NiTaO4 (I-4m2)

NiTaO4 was modelled from FeNbO4 (I-4m2) by replacing Nb by Ta, then replacing Fe by Ni.

Method
We optimised the atoms and lattice with plane-wave r2SCAN, keeping the symmetry. For comparison we relaxed it with the hybrid HSE06, PBEsol and the machine-learned potential PET-OMat-S.

Computing times, on virtual CPUs of a shared Intel Xeon server
Method | k-points | One run
r2SCAN | 6×6×6 | 2.5 min on 1 CPU
PBEsol | 6×6×6 | 89 s on 1 CPU
r2SCAN+rVV10 | 6×6×6 | 78 s on 1 CPU
HSE06 | 6×6×6 | 2.5 min on 4 CPUs
HISS | 6×6×6 | 2.8 min on 4 CPUs
PET-OMat-S | n/a | under 1 s on 1 CPU
PBEsol+DMFT (w2dynamics) | 14×14×14 | not given
One run is the wall time to compute the 12-atom cell from scratch, at fixed geometry with those k-points, plus any analysis of its bands, orbitals and charges, which differs between methods. DMFT's k-points and times are for primitive cells, which can have fewer atoms, and one run covers its bands and all the iterations of its loop.

The properties listed below are for a state with no moment on Ni. HSE06 tends to make a metal's bands too wide and its moments too large, so a GGA is often nearer to measurement. The density of states is a broadened average over interpolated bands, and can be 20% or more from the value at the Fermi level itself. A review of the runs doubts the band gap, density of states, formation energy and volume per atom from r2SCAN, r2SCAN+rVV10, HSE06 and HISS, as a missing or small moment may come from starting with too little spin, or none.

Structure
The crystal is tetragonal (I-4m2). Its 12-atom cell in fractional coordinates:
a, b, c = 5.502, 5.502, 5.301 Å; α, β, γ = 58.73°, 90°, 90°
O 0.5 0.2908 0.4184
O 0.5 0.7092 0.5816
O 0.75 0.2171 0.0657
O 0.75 0.7829 0.9343
O 0 0.7908 0.4184
O 0 0.2092 0.5816
O 0.25 0.7171 0.0657
O 0.25 0.2829 0.9343
Ni 0 0 0
Ni 0.5 0.5 0
Ta 0.75 0 0.5
Ta 0.25 0.5 0.5

Properties
Method | Formation energy (eV/atom) | Volume per atom (Å³) | Bulk modulus (GPa) | Density of states within 0.4 eV of E_F (states/eV per atom)
r2SCAN | −2.097 | 11.43 | n/a | 0.25
HSE06 | −1.924 | 11.37 | n/a | 0.13
PBEsol | −1.921 | 11.44 | n/a | 0.28
PET-OMat-S | n/a | 12.35 | 142 | n/a

It has no band gap in r2SCAN, and the states at the Fermi level are mainly Ni d and O p. It has none in HSE06 or HISS either. Dynamical mean-field theory (PBEsol+DMFT in w2dynamics; U = 8.9 eV and J = 0.93 eV on Ni d; a static U of 8 eV on O p) describes the paramagnet at 600 K. Such results depend on U and J, and some true Mott insulators stay metals. The paramagnet is a metal whose quasiparticles are damped, so its mass enhancement is rough. It has a mass enhancement of 2.6 and no large unscreened d moment.

Stability
At 0 K, r2SCAN finds no imaginary vibration at the zone centre.